Crystal record: Ta2W3Sn (Cmmm)

This crystal was built from V5Sn (Cmmm) by replacing 60% of the V by W in an ordered pattern, then replacing V by Ta.

The geometry is from r2SCAN (VASP, 500 eV cutoff) under symmetry constraints. Values from the machine-learned potential PET-OMat-S and SG4 (VASP) follow a separate relaxation.

Computing times, on virtual CPUs of a shared Intel Xeon server
Method | k-points | One run
r2SCAN (VASP) | 9×9×11 | not given
r2SCAN (GPAW) | 9×9×11 | 5.5 min on 8 CPUs
SG4 (VASP) | 9×9×11 | not given
PET-OMat-S | n/a | under 1 s on 1 CPU
One run is the wall time to compute the 6-atom cell from scratch, at fixed geometry with those k-points, plus any analysis of its bands, orbitals and charges, which differs between methods.

SG4 is a GGA for solids, built on the semiclassical atom's expansion to fourth order. The density of states is a broadened average over interpolated bands, and can be 20% or more from the value at the Fermi level itself.

The crystal is orthorhombic (Cmmm). Its primitive cell in POSCAR format:
Ta2W3Sn
1.0
2.2504 -6.8063 0
2.2504 6.8063 0
0 0 3.3733
W Ta Sn
3 2 1
Direct
0 0 0
0.6706 0.3294 0
0.3294 0.6706 0
0.8364 0.1636 0.5
0.1636 0.8364 0.5
0.5 0.5 0.5

Formation energy (eV/atom): r2SCAN gives 0.153, PET-OMat-S gives 0.182, SG4 gives 0.104
Volume per atom (Å³): r2SCAN gives 17.22, PET-OMat-S gives 17.48, SG4 gives 16.96
Bulk modulus (GPa): PET-OMat-S gives 223
Density of states at E_F (states/eV per atom): r2SCAN gives 0.54, SG4 gives 0.58

It has no band gap in r2SCAN, and the states at the Fermi level are mainly W d.

At 0 K, PET-OMat-S finds no imaginary vibration in a supercell of 24 atoms. In r2SCAN it is unstable against its elements.